Relaxed structures: Fe8Sn

Films of Fe8Sn with (001) faces were cut to different thicknesses. Each has the bulk's composition, and bare surfaces. The in-plane lattice was held at the bulk's, and all atoms relaxed.

Fe8Sn (I4/mmm), spin-polarized, relaxed in r2SCAN (doubtful):
{"group": "I4/mmm", "cell": {"a": 7.55, "c": 4.088}, "sites": [["Fe", "8h", 0.1702, 0.1702, 0.5], ["Fe", "8i", 0, 0.3426, 0], ["Sn", "2a", 0, 0, 0]]}

The (001) surface of Fe8Sn (I4/mmm), 3.6 Å film, spin-polarized, relaxed in PBEsol:
18
Lattice="7.5234 0 0 0 7.5234 0 0 0 14.7819" pbc="T T F"
Sn 3.762 3.762 5.899
Fe 3.762 1.183 6.478
Fe 1.183 3.762 6.478
Fe 6.34 3.762 6.478
Fe 3.762 6.34 6.478
Fe 1.24 1.24 6.573
Fe 6.283 1.24 6.573
Fe 1.24 6.283 6.573
Fe 6.283 6.283 6.573
Fe 2.521 2.521 8.209
Fe 5.002 2.521 8.209
Fe 2.521 5.002 8.209
Fe 5.002 5.002 8.209
Fe 2.579 0 8.303
Fe 4.945 0 8.303
Fe 0 2.579 8.303
Fe 0 4.945 8.303
Sn 0 0 8.883

The (001) surface of Fe8Sn (I4/mmm), 3.6 Å film, spin-polarized, relaxed in r2SCAN:
18
Lattice="7.5497 0 0 0 7.5497 0 0 0 14.7819" pbc="T T F"
Sn 3.775 3.775 5.805
Fe 3.775 1.188 6.445
Fe 1.188 3.775 6.445
Fe 6.361 3.775 6.445
Fe 3.775 6.361 6.445
Fe 1.235 1.235 6.551
Fe 6.315 1.235 6.551
Fe 1.235 6.315 6.551
Fe 6.315 6.315 6.551
Fe 2.54 2.54 8.231
Fe 5.01 2.54 8.231
Fe 2.54 5.01 8.231
Fe 5.01 5.01 8.231
Fe 2.586 0 8.337
Fe 4.963 0 8.337
Fe 0 2.586 8.337
Fe 0 4.963 8.337
Sn 0 0 8.977

The (001) surface of Fe8Sn (I4/mmm), 5.3 Å film, spin-polarized, relaxed in PBEsol:
27
Lattice="7.5234 0 0 0 7.5234 0 0 0 16.5637" pbc="T T F"
Sn 3.762 3.762 6.011
Fe 1.298 1.298 6.399
Fe 6.225 1.298 6.399
Fe 1.298 6.225 6.399
Fe 6.225 6.225 6.399
Fe 3.762 1.193 6.482
Fe 1.193 3.762 6.482
Fe 6.331 3.762 6.482
Fe 3.762 6.331 6.482
Sn 0 0 8.282
Fe 2.545 0 8.282
Fe 4.978 0 8.282
Fe 0 2.545 8.282
Fe 2.533 2.533 8.282
Fe 4.991 2.533 8.282
Fe 0 4.978 8.282
Fe 2.533 4.991 8.282
Fe 4.991 4.991 8.282
Fe 3.762 1.193 10.082
Fe 1.193 3.762 10.082
Fe 6.331 3.762 10.082
Fe 3.762 6.331 10.082
Fe 1.298 1.298 10.165
Fe 6.225 1.298 10.165
Fe 1.298 6.225 10.165
Fe 6.225 6.225 10.165
Sn 3.762 3.762 10.553

The (001) surface of Fe8Sn (I4/mmm), 5.3 Å film, spin-polarized, relaxed in r2SCAN:
27
Lattice="7.5497 0 0 0 7.5497 0 0 0 16.5637" pbc="T T F"
Sn 3.775 3.775 5.975
Fe 1.254 1.254 6.257
Fe 6.296 1.254 6.257
Fe 1.254 6.296 6.257
Fe 6.296 6.296 6.257
Fe 3.775 1.173 6.423
Fe 1.173 3.775 6.423
Fe 6.377 3.775 6.423
Fe 3.775 6.377 6.423
Sn 0 0 8.282
Fe 2.509 0 8.282
Fe 5.041 0 8.282
Fe 0 2.509 8.282
Fe 2.516 2.516 8.282
Fe 5.033 2.516 8.282
Fe 0 5.041 8.282
Fe 2.516 5.033 8.282
Fe 5.033 5.033 8.282
Fe 3.775 1.173 10.141
Fe 1.173 3.775 10.141
Fe 6.377 3.775 10.141
Fe 3.775 6.377 10.141
Fe 1.254 1.254 10.307
Fe 6.296 1.254 10.307
Fe 1.254 6.296 10.307
Fe 6.296 6.296 10.307
Sn 3.775 3.775 10.589

The (001) surface of Fe8Sn (I4/mmm), 7.1 Å film, spin-polarized, relaxed in PBEsol:
36
Lattice="7.5234 0 0 0 7.5234 0 0 0 18.3456" pbc="T T F"
Sn 3.762 3.762 5.948
Fe 1.272 1.272 6.323
Fe 6.251 1.272 6.323
Fe 1.272 6.251 6.323
Fe 6.251 6.251 6.323
Fe 3.762 1.172 6.389
Fe 1.172 3.762 6.389
Fe 6.351 3.762 6.389
Fe 3.762 6.351 6.389
Fe 2.553 0 8.227
Fe 4.97 0 8.227
Fe 2.491 2.491 8.161
Fe 5.033 2.491 8.161
Fe 0 2.553 8.227
Fe 0 4.97 8.227
Fe 2.491 5.033 8.161
Fe 5.033 5.033 8.161
Sn 0 0 8.271
Fe 3.762 1.208 10.119
Fe 1.208 3.762 10.119
Sn 3.762 3.762 10.075
Fe 6.315 3.762 10.119
Fe 3.762 6.315 10.119
Fe 1.271 1.271 10.185
Fe 6.252 1.271 10.185
Fe 1.271 6.252 10.185
Fe 6.252 6.252 10.185
Fe 2.59 0 11.957
Fe 4.934 0 11.957
Fe 2.49 2.49 12.023
Fe 5.034 2.49 12.023
Fe 0 2.59 11.957
Fe 0 4.934 11.957
Fe 2.49 5.034 12.023
Fe 5.034 5.034 12.023
Sn 0 0 12.397

The (001) surface of Fe8Sn (I4/mmm), 7.1 Å film, spin-polarized, relaxed in r2SCAN:
36
Lattice="7.5497 0 0 0 7.5497 0 0 0 18.3456" pbc="T T F"
Sn 3.775 3.775 5.739
Fe 3.775 1.178 6.194
Fe 1.262 1.262 6.193
Fe 6.288 1.262 6.193
Fe 1.178 3.775 6.194
Fe 6.371 3.775 6.194
Fe 1.262 6.288 6.193
Fe 6.288 6.288 6.193
Fe 3.775 6.371 6.194
Fe 2.503 2.503 8.102
Fe 5.046 2.503 8.102
Fe 2.503 5.046 8.102
Fe 5.046 5.046 8.102
Sn 0 0 8.243
Fe 2.58 0 8.162
Fe 4.969 0 8.162
Fe 0 2.58 8.162
Fe 0 4.969 8.162
Sn 3.775 3.775 10.103
Fe 3.775 1.195 10.184
Fe 1.271 1.271 10.244
Fe 6.278 1.271 10.244
Fe 1.195 3.775 10.184
Fe 6.355 3.775 10.184
Fe 1.271 6.278 10.244
Fe 6.278 6.278 10.244
Fe 3.775 6.355 10.184
Fe 2.597 0 12.151
Fe 4.953 0 12.151
Fe 2.513 2.513 12.153
Fe 5.037 2.513 12.153
Fe 0 2.597 12.151
Fe 0 4.953 12.151
Fe 2.513 5.037 12.153
Fe 5.037 5.037 12.153
Sn 0 0 12.607
